Relaxed structures: InAl3As4

In InAl3As4, every As atom was replaced by P or Sb. Each began in the structure of InAl3As4, and the atoms and the lattice relaxed within its symmetry.

InAl3As4 (Pmm2), relaxed in PBEsol+D3(BJ) (SIESTA):
{"group": "Pmm2", "cell": {"a": 4.064, "b": 8.135, "c": 5.736}, "sites": [["Al", "1c", 0.5, 0, 0.5002], ["Al", "2g", 0, 0.2425, 0.9998], ["As", "1a", 0, 0, 0.7425], ["As", "1b", 0, 0.5, 0.7801], ["As", "2h", 0.5, 0.2366, 0.2393], ["In", "1d", 0.5, 0.5, 0.4989]]}

InAl3P4 (Pmm2), relaxed in HSE06 (our DFT code):
{"group": "Pmm2", "cell": {"a": 3.942, "b": 7.892, "c": 5.574}, "sites": [["Al", "1c", 0.5, 0, 0.4988], ["Al", "2g", 0, 0.2422, 0.9999], ["In", "1d", 0.5, 0.5, 0.4999], ["P", "1a", 0, 0, 0.742], ["P", "1b", 0, 0.5, 0.7813], ["P", "2h", 0.5, 0.2365, 0.2392]]}

InAl3Sb4 (Pmm2), relaxed in HSE06 (our DFT code):
{"group": "Pmm2", "cell": {"a": 4.427, "b": 8.857, "c": 6.253}, "sites": [["Al", "1c", 0.5, 0, 0.4995], ["Al", "2g", 0, 0.2437, 0.9999], ["In", "1d", 0.5, 0.5, 0.4998], ["Sb", "1a", 0, 0, 0.7435], ["Sb", "1b", 0, 0.5, 0.7739], ["Sb", "2h", 0.5, 0.2394, 0.2417]]}

InAl3Sb4 (Pmm2), relaxed in PBEsol+D3(BJ) (SIESTA):
{"group": "Pmm2", "cell": {"a": 4.387, "b": 8.778, "c": 6.189}, "sites": [["Al", "1c", 0.5, 0, 0.5007], ["Al", "2g", 0, 0.2437, 0.9999], ["In", "1d", 0.5, 0.5, 0.4988], ["Sb", "1a", 0, 0, 0.7438], ["Sb", "1b", 0, 0.5, 0.774], ["Sb", "2h", 0.5, 0.239, 0.2415]]}

InAl3P4 (Pmm2), held on the lattice of InAl3As4, relaxed in HSE06 (our DFT code):
{"group": "Pmm2", "cell": {"a": 4.088, "b": 8.185, "c": 5.779}, "sites": [["Al", "1c", 0.5, 0, 0.4969], ["Al", "2g", 0, 0.2427, 0], ["In", "1d", 0.5, 0.5, 0.5018], ["P", "1a", 0, 0, 0.7424], ["P", "1b", 0, 0.5, 0.7797], ["P", "2h", 0.5, 0.2371, 0.2397]]}
